Relaxed structures: SrSbS2I

Films of SrSbS2I with (010) faces were cut to different thicknesses. Each has the bulk's composition, and bare surfaces. Indices refer to the conventional cell of the ordered crystal (P21/m). The in-plane lattice was held at the bulk's, and all atoms relaxed.

The (010) surface of SrSbS2I (P21/m), 7.9 Å film, relaxed in PBEsol:
15
Lattice="8.7955 0.0006 0 -2.0161 7.0451 0 0 0 18.2439" pbc="T T F"
S 3.789 6.88 6.351
S -1.251 6.626 6.473
Sr 3.263 1.284 6.586
Sb 7.732 1.212 6.681
I 1.525 3.942 6.944
S 3.089 0.23 9.122
S 8.059 0.578 9.122
I 5.372 3.001 9.122
Sr 3.506 5.661 9.122
Sb -0.903 5.882 9.122
I 1.525 3.942 11.3
Sb 7.732 1.212 11.563
Sr 3.263 1.284 11.658
S -1.251 6.626 11.771
S 3.789 6.88 11.893

The (010) surface of SrSbS2I (P21/m), 10.5 Å film, relaxed in PBEsol:
20
Lattice="8.7955 0.0006 0 -2.0161 7.0451 0 0 0 20.8658" pbc="T T F"
S 0.988 0.336 6.206
S 6.027 0.486 6.203
Sr 3.509 1.877 6.747
I 1.681 4.53 6.66
Sb 7.852 1.833 6.988
Sb -0.808 6.255 8.431
Sr 3.678 6.133 8.76
I 5.483 3.439 8.894
S 3.12 0.516 9.196
S 8.166 0.759 9.229
S -1.387 6.287 11.637
S 3.66 6.53 11.67
I 1.296 3.607 11.972
Sr 3.101 0.912 12.106
Sb 7.588 0.79 12.435
Sb -1.073 5.213 13.878
Sr 3.271 5.169 14.119
I 5.099 2.516 14.206
S 0.753 6.559 14.663
S 5.791 6.709 14.66

The (010) surface of SrSbS2I (P21/m), 13.1 Å film, relaxed in PBEsol:
25
Lattice="8.7955 0.0006 0 -2.0161 7.0451 0 0 0 23.4878" pbc="T T F"
S 3.789 6.866 6.319
S -1.196 6.677 6.377
Sr 3.321 1.349 6.66
Sb 7.71 1.211 6.758
I 1.431 3.931 7.024
Sb -0.937 5.861 8.859
I 5.324 2.998 8.996
S 7.977 0.461 9.137
Sr 3.448 5.661 9.061
S 3.017 0.23 9.164
Sb 7.828 1.173 11.744
Sr 3.349 1.385 11.744
I 1.61 4.079 11.744
S -1.234 6.514 11.744
S 3.813 6.832 11.744
S 3.017 0.23 14.324
S 7.977 0.461 14.351
Sr 3.448 5.661 14.427
I 5.324 2.998 14.491
Sb -0.937 5.861 14.628
I 1.431 3.931 16.463
Sb 7.71 1.211 16.73
Sr 3.321 1.349 16.828
S -1.196 6.677 17.11
S 3.789 6.866 17.168

The (010) surface of SrSbS2I (P21/m), 15.7 Å film, relaxed in PBEsol:
30
Lattice="8.7955 0.0006 0 -2.0161 7.0451 0 0 0 26.1097" pbc="T T F"
S 1.126 0.634 6.116
S 6.158 0.776 6.118
Sr 3.65 2.193 6.632
I 1.813 4.839 6.617
Sb 7.988 2.141 6.857
Sb -0.67 6.585 8.364
Sr 3.82 6.463 8.712
I 5.618 3.751 8.815
S 3.263 0.859 9.082
S 8.309 1.115 9.116
S -1.2 6.747 11.587
S 3.834 6.94 11.605
Sr 3.318 1.421 11.944
I 1.441 4.07 12.01
Sb 7.753 1.295 12.214
Sb -0.973 5.751 13.896
I 5.339 2.975 14.1
Sr 3.461 5.624 14.166
S 2.945 0.106 14.504
S 7.98 0.298 14.523
S -1.53 5.931 16.994
S 3.517 6.187 17.027
I 1.162 3.295 17.294
Sr 2.96 0.583 17.398
Sb 7.449 0.461 17.745
Sb -1.209 4.905 19.253
I 4.966 2.207 19.493
Sr 3.129 4.853 19.478
S 0.621 6.27 19.991
S 5.653 6.412 19.994
